Relaxed structures: Fe3Ga

In Fe3Ga, one Fe atom in 24 was replaced by Zn, Mo or Ru. All runs used one cell of 32 atoms, in which the atoms and the lattice relaxed.

Zn substituting for Fe in Fe3Ga (Pm-3m), 1 in 24, spin-polarized, relaxed in PBEsol:
{"group": "P4/mmm", "cell": {"a": 7.209, "c": 7.203}, "sites": [["Fe", "1b", 0, 0, 0.5], ["Fe", "1c", 0.5, 0.5, 0], ["Fe", "1d", 0.5, 0.5, 0.5], ["Fe", "2e", 0, 0.5, 0.5], ["Fe", "2f", 0, 0.5, 0], ["Fe", "8s", 0, 0.2525, 0.2504], ["Fe", "8t", 0.2505, 0.5, 0.2505], ["Ga", "4j", 0.2541, 0.2541, 0], ["Ga", "4k", 0.2496, 0.2496, 0.5], ["Zn", "1a", 0, 0, 0]]}

Zn substituting for Fe in Fe3Ga (Pm-3m), 1 in 24, spin-polarized, relaxed in r2SCAN:
{"group": "P4/mmm", "cell": {"a": 7.29, "c": 7.337}, "sites": [["Fe", "1b", 0, 0, 0.5], ["Fe", "1c", 0.5, 0.5, 0], ["Fe", "1d", 0.5, 0.5, 0.5], ["Fe", "2e", 0, 0.5, 0.5], ["Fe", "2f", 0, 0.5, 0], ["Fe", "8s", 0, 0.2516, 0.2504], ["Fe", "8t", 0.2501, 0.5, 0.2497], ["Ga", "4j", 0.2537, 0.2537, 0], ["Ga", "4k", 0.2497, 0.2497, 0.5], ["Zn", "1a", 0, 0, 0]]}

Mo substituting for Fe in Fe3Ga (Pm-3m), 1 in 24, spin-polarized, relaxed in PBEsol:
{"group": "P4/mmm", "cell": {"a": 7.244, "c": 7.162}, "sites": [["Fe", "1b", 0, 0, 0.5], ["Fe", "1c", 0.5, 0.5, 0], ["Fe", "1d", 0.5, 0.5, 0.5], ["Fe", "2e", 0, 0.5, 0.5], ["Fe", "2f", 0, 0.5, 0], ["Fe", "8s", 0, 0.255, 0.2503], ["Fe", "8t", 0.2508, 0.5, 0.2531], ["Ga", "4j", 0.2572, 0.2572, 0], ["Ga", "4k", 0.249, 0.249, 0.5], ["Mo", "1a", 0, 0, 0]]}

Mo substituting for Fe in Fe3Ga (Pm-3m), 1 in 24, spin-polarized, relaxed in r2SCAN:
{"group": "P4/mmm", "cell": {"a": 7.267, "c": 7.472}, "sites": [["Fe", "1b", 0, 0, 0.5], ["Fe", "1c", 0.5, 0.5, 0], ["Fe", "1d", 0.5, 0.5, 0.5], ["Fe", "2e", 0, 0.5, 0.5], ["Fe", "2f", 0, 0.5, 0], ["Fe", "8s", 0, 0.2536, 0.2542], ["Fe", "8t", 0.2507, 0.5, 0.2517], ["Ga", "4j", 0.2543, 0.2543, 0], ["Ga", "4k", 0.2506, 0.2506, 0.5], ["Mo", "1a", 0, 0, 0]]}

Ru substituting for Fe in Fe3Ga (Pm-3m), 1 in 24, spin-polarized, relaxed in PBEsol:
{"group": "P4/mmm", "cell": {"a": 7.195, "c": 7.277}, "sites": [["Fe", "1b", 0, 0, 0.5], ["Fe", "1c", 0.5, 0.5, 0], ["Fe", "1d", 0.5, 0.5, 0.5], ["Fe", "2e", 0, 0.5, 0.5], ["Fe", "2f", 0, 0.5, 0], ["Fe", "8s", 0, 0.254, 0.2539], ["Fe", "8t", 0.251, 0.5, 0.2501], ["Ga", "4j", 0.2515, 0.2515, 0], ["Ga", "4k", 0.2511, 0.2511, 0.5], ["Ru", "1a", 0, 0, 0]]}

Ru substituting for Fe in Fe3Ga (Pm-3m), 1 in 24, spin-polarized, relaxed in r2SCAN:
{"group": "P4/mmm", "cell": {"a": 7.269, "c": 7.401}, "sites": [["Fe", "1b", 0, 0, 0.5], ["Fe", "1c", 0.5, 0.5, 0], ["Fe", "1d", 0.5, 0.5, 0.5], ["Fe", "2e", 0, 0.5, 0.5], ["Fe", "2f", 0, 0.5, 0], ["Fe", "8s", 0, 0.2527, 0.2542], ["Fe", "8t", 0.2505, 0.5, 0.2497], ["Ga", "4j", 0.2503, 0.2503, 0], ["Ga", "4k", 0.2513, 0.2513, 0.5], ["Ru", "1a", 0, 0, 0]]}
